Relaxed structures: PtGeSb

Films of PtGeSb with (001) faces were cut to different thicknesses. Each has the bulk's composition, and bare surfaces. Indices refer to the conventional cell of the ordered crystal (P21/c). The in-plane lattice was held at the bulk's, and all atoms relaxed.

The (001) surface of PtGeSb (P21/c), 5.8 Å film, relaxed in PBEsol:
12
Lattice="6.4683 0 0 0 6.4356 0 0 0 17.2081" pbc="T T F"
Sb 6.04 0.83 7.141
Sb 1.061 4.048 7.141
Ge 2.911 2.231 7.364
Ge 4.19 5.449 7.364
Pt 5.11 3.205 7.479
Pt 1.991 6.422 7.479
Pt 5.11 0.013 9.729
Pt 1.991 3.231 9.729
Ge 2.911 0.987 9.845
Ge 4.19 4.205 9.844
Sb 6.04 2.388 10.067
Sb 1.061 5.605 10.067

The (001) surface of PtGeSb (P21/c), 8.8 Å film, relaxed in PBEsol:
18
Lattice="6.4683 0 0 0 6.4356 0 0 0 20.126" pbc="T T F"
Sb 0.305 0.847 6.547
Ge 3.503 2.265 6.917
Pt 5.716 3.211 7.066
Ge 4.901 5.508 7.395
Pt 2.618 0.087 7.474
Sb 1.655 4.049 7.704
Sb 5.393 2.381 9.52
Ge 2.047 0.94 9.691
Pt 4.35 6.402 9.804
Pt 1.292 3.184 10.322
Ge 3.595 4.158 10.435
Sb 0.249 5.599 10.606
Sb 3.987 0.831 12.422
Ge 0.741 2.291 12.731
Pt 3.024 3.305 12.652
Pt 6.395 6.428 13.06
Ge 2.139 5.483 13.209
Sb 5.337 4.065 13.579

The (001) surface of PtGeSb (P21/c), 11.7 Å film, relaxed in PBEsol:
24
Lattice="6.4683 0 0 0 6.4356 0 0 0 23.044" pbc="T T F"
Sb 0.279 0.807 6.624
Ge 3.487 2.233 6.911
Pt 5.703 3.173 7.085
Ge 4.869 5.451 7.414
Pt 2.611 0.049 7.465
Sb 1.651 4.019 7.692
Sb 5.349 2.353 9.533
Ge 1.995 0.918 9.65
Pt 4.33 6.358 9.809
Pt 1.258 3.181 10.309
Ge 3.55 4.119 10.437
Sb 0.25 5.621 10.709
Sb 3.933 0.815 12.335
Ge 0.633 2.317 12.607
Pt 2.925 3.255 12.735
Pt 6.322 0.078 13.235
Ge 2.188 5.517 13.394
Sb 5.302 4.083 13.511
Sb 2.532 2.417 15.352
Ge 5.783 0.984 15.63
Pt 1.572 6.386 15.579
Pt 4.948 3.262 15.959
Ge 0.696 4.203 16.133
Sb 3.905 5.629 16.42
